Trigonal CuNiSn2O6 from first principles

This crystal was modelled from CuCrSn2O6 (R3; itself made from MnTiO3 by substitution) by replacing Cr by Ni.

We optimised the atoms and lattice with plane-wave PBEsol in VASP, keeping the symmetry. For comparison we relaxed it with the machine-learned potential PET-OMat-S.

Computing times, on virtual CPUs of a shared server
Method | k-points | One run
PBEsol (VASP) | 7×7×7 | 2.5 min on 6 CPUs
SCAN (VASP) | 7×7×7 | 11 min on 8 CPUs
PET-OMat-S | n/a | under 1 s on 1 CPU
One run is the wall time to compute the 10-atom cell from scratch, at fixed geometry with those k-points, plus any analysis of its bands, orbitals and charges, which differs between methods.

A machine-learned potential finds that this structure, once disturbed, distorts and gains at least 8 meV per atom. The density of states is a broadened average over interpolated bands, and can be 20% or more from the value at the Fermi level itself. PBEsol often misses the gap of magnetic compounds like this one. Bulk CuNiSn2O6 was computed with parallel spins. At its relaxed geometry under PBEsol, one antiparallel start ends about 15 meV per magnetic atom higher, and no other order was tried.

The crystal is trigonal (R3). Its primitive cell in fractional coordinates:
a, b, c = 5.537, 5.537, 5.537 Å; α, β, γ = 56.91°, 56.91°, 56.91°
O 0.5497 0.2547 0.9435
O 0.9435 0.5497 0.2547
O 0.2547 0.9435 0.5497
O 0.4499 0.753 0.0438
O 0.753 0.0438 0.4499
O 0.0438 0.4499 0.753
Ni 0.6477 0.6477 0.6477
Cu 0.3566 0.3566 0.3566
Sn 0.1461 0.1461 0.1461
Sn 0.855 0.855 0.855

Property | PBEsol | PET-OMat-S
Formation energy (eV/atom) | −1.208 | n/a
Spin moment per atom (μB) | 0.30 | n/a
Volume per atom (Å³) | 11.15 | 11.64
Density of states at E_F (states/eV per atom) | 0.41 | n/a

It has no band gap in PBEsol, and the states at the Fermi level are mainly Cu d and O p. Local-orbital LDA in the program CP2K has no result, as it failed a test of convergence.

At 0 K, PET-OMat-S finds it unstable against strain.